Relaxed structures: Fe2SeTe

A uniaxial stress strained Fe2SeTe along [1-100]. Positive strain is tensile. The atoms and the rest of the lattice relaxed, so that the only stress is the imposed one.

Fe2SeTe (P-6m2), spin-polarized, relaxed in PBEsol (VASP):
{"group": "P-6m2", "cell": {"a": 3.879, "c": 4.936}, "sites": [["Fe", "2i", "2/3", "1/3", 0.2381], ["Se", "1a", 0, 0, 0], ["Te", "1d", "1/3", "2/3", 0.5]]}

Fe2SeTe (P-6m2), -3% uniaxial strain along [1-100], spin-polarized, relaxed in PBEsol (VASP):
{"group": "Amm2", "cell": {"a": 4.974, "b": 3.918, "c": 6.518}, "sites": [["Fe", "4c", 0.2365, 0, 0.0009], ["Se", "2a", 0, 0, 0.3349], ["Te", "2b", 0.5, 0, 0.6632]]}

Fe2SeTe (P-6m2), -1.5% uniaxial strain along [1-100], spin-polarized, relaxed in PBEsol (VASP):
{"group": "Amm2", "cell": {"a": 4.953, "b": 3.9, "c": 6.619}, "sites": [["Fe", "4c", 0.2373, 0, 0.0005], ["Se", "2a", 0, 0, 0.334], ["Te", "2b", 0.5, 0, 0.665]]}

Fe2SeTe (P-6m2), +1.5% uniaxial strain along [1-100], spin-polarized, relaxed in PBEsol (VASP):
{"group": "Amm2", "cell": {"a": 4.923, "b": 3.858, "c": 6.821}, "sites": [["Fe", "4c", 0.2385, 0, 0.0006], ["Se", "2a", 0, 0, 0.667], ["Te", "2b", 0.5, 0, 0.3318]]}

Fe2SeTe (P-6m2), +3% uniaxial strain along [1-100], spin-polarized, relaxed in PBEsol (VASP):
{"group": "Amm2", "cell": {"a": 4.912, "b": 3.835, "c": 6.922}, "sites": [["Fe", "4c", 0.239, 0, 0.0014], ["Se", "2a", 0, 0, 0.6667], ["Te", "2b", 0.5, 0, 0.3305]]}

Fe2SeTe (P-6m2), +3% uniaxial strain along [1-100], other dimensions held, spin-polarized, relaxed in PBEsol (VASP):
{"group": "Amm2", "cell": {"a": 4.936, "b": 3.88, "c": 6.922}, "sites": [["Fe", "4c", 0.2388, 0, 0.0011], ["Se", "2a", 0, 0, 0.6664], ["Te", "2b", 0.5, 0, 0.3314]]}
